Relaxed structures: Cu3AsTe4

Films of Cu3AsTe4 were cut with (010) or (110) faces. Each has the bulk's composition, and bare surfaces. Indices refer to the conventional cell of the ordered crystal (Pmn21). The in-plane lattice was held at the bulk's, and all atoms relaxed.

The (010) surface of Cu3AsTe4 (Pmn21), 14.3 Å film, relaxed in r2SCAN:
32
Lattice="6.9477 0 0 0 8.4207 0 0 0 24.958" pbc="T T F"
Te 4.378 0 6.203
As 0.058 4.21 6.306
Te 4.433 4.21 6.739
Cu 6.699 0 7.046
Cu 3.525 1.953 7.55
Cu 3.525 6.468 7.55
Te 0.948 2.125 7.734
Te 0.948 6.296 7.734
Te 4.37 2.178 9.952
Te 4.37 6.243 9.952
Cu 6.919 2.096 10.099
Cu 6.919 6.325 10.099
Te 0.901 4.21 11.186
Cu 3.469 4.21 11.24
Te 0.779 0 11.296
As 3.467 0 11.275
Cu 6.943 0 13.718
Te 4.252 4.21 13.662
As 6.941 4.21 13.683
Te 4.374 0 13.772
Cu 3.445 2.114 14.859
Cu 3.445 6.306 14.859
Te 0.896 2.033 15.006
Te 0.896 6.388 15.006
Te 4.422 2.085 17.224
Te 4.422 6.335 17.224
Cu 0.051 2.257 17.408
Cu 0.051 6.163 17.408
Cu 3.225 4.21 17.912
Te 0.959 0 18.219
As 3.531 0 18.652
Te 0.904 4.21 18.755

The (010) surface of Cu3AsTe4 (Pmn21), 14.3 Å film, relaxed in PBEsol:
32
Lattice="6.8961 0 0 0 8.3609 0 0 0 24.958" pbc="T T F"
Te 4.372 0 6.18
As 0.067 4.18 6.391
Te 4.437 4.18 7.031
Cu 6.648 0 7.107
Cu 3.488 1.87 7.568
Cu 3.488 6.491 7.568
Te 0.961 2.091 7.797
Te 0.961 6.27 7.797
Te 4.331 2.177 9.951
Te 4.331 6.183 9.951
Cu 6.855 2.066 10.124
Cu 6.855 6.295 10.124
Te 0.887 4.18 11.158
Cu 3.422 4.18 11.227
Te 0.75 0 11.336
As 3.442 0 11.298
Te 4.198 4.18 13.622
Cu 6.87 0 13.731
As 6.89 4.18 13.66
Te 4.335 0 13.8
Cu 3.407 2.115 14.834
Cu 3.407 6.246 14.834
Te 0.883 2.003 15.007
Te 0.883 6.358 15.007
Te 4.409 2.09 17.161
Te 4.409 6.271 17.161
Cu 0.04 2.31 17.39
Cu 0.04 6.051 17.39
Te 0.989 0 17.927
Cu 3.199 4.18 17.851
As 3.515 0 18.567
Te 0.924 4.18 18.778

The (110) surface of Cu3AsTe4 (Pmn21), 10.9 Å film, relaxed in r2SCAN:
32
Lattice="11.1011 0 0 0 6.9477 0 0 0 23.0045" pbc="T T F"
Te 3.947 0.926 6.379
As 3.94 3.543 6.419
Te 1.502 4.349 6.913
Cu 2.047 6.71 7.497
Te 7.843 0.848 7.686
Cu 5.482 0.06 8.215
Cu 7.598 3.172 8.438
Te 5.437 4.441 8.426
Te 0.627 0.985 9.159
Cu 0.738 3.54 9.22
Cu 9.348 0.073 9.572
Te 9.45 4.461 9.564
Te 4.783 0.939 10.514
Cu 4.629 3.475 10.638
As 2.272 0.033 11.066
Te 2.269 4.259 11.106
Te 8.625 0.785 11.899
As 8.622 3.507 11.939
Cu 6.265 0.001 12.367
Te 6.111 4.412 12.491
Te 1.444 0.987 13.44
Cu 1.546 3.547 13.433
Cu 10.156 0.066 13.784
Te 10.267 4.458 13.845
Te 5.457 0.967 14.578
Cu 3.296 6.646 14.566
Cu 5.412 3.533 14.789
Te 3.051 4.322 15.318
Cu 8.847 3.236 15.508
Te 9.392 0.875 16.092
As 6.954 0.069 16.585
Te 6.947 4.4 16.626

The (110) surface of Cu3AsTe4 (Pmn21), 10.9 Å film, relaxed in PBEsol:
32
Lattice="11.0041 0 0 0 6.8961 0 0 0 23.0045" pbc="T T F"
Te 3.932 0.919 6.368
As 3.93 3.532 6.453
Te 1.503 4.337 6.963
Cu 2.108 6.66 7.571
Te 7.719 0.841 7.769
Cu 5.371 0.03 8.229
Cu 7.542 3.164 8.497
Te 5.387 4.406 8.487
Te 0.646 0.981 9.175
Cu 0.744 3.509 9.232
Te 9.402 4.451 9.548
Cu 9.297 0.087 9.577
Te 4.76 0.923 10.511
Cu 4.578 3.432 10.663
As 2.26 0.03 11.097
Te 2.24 4.2 11.121
Te 8.559 0.751 11.884
As 8.539 3.478 11.908
Cu 6.221 6.88 12.342
Te 6.039 4.372 12.493
Cu 1.502 3.535 13.427
Te 1.397 1.003 13.457
Cu 10.055 0.061 13.773
Te 10.153 4.429 13.829
Te 5.412 0.958 14.517
Cu 3.257 6.612 14.507
Cu 5.428 3.478 14.775
Te 3.08 4.289 15.235
Cu 8.691 3.212 15.433
Te 9.296 0.889 16.042
As 6.869 0.084 16.551
Te 6.867 4.368 16.636
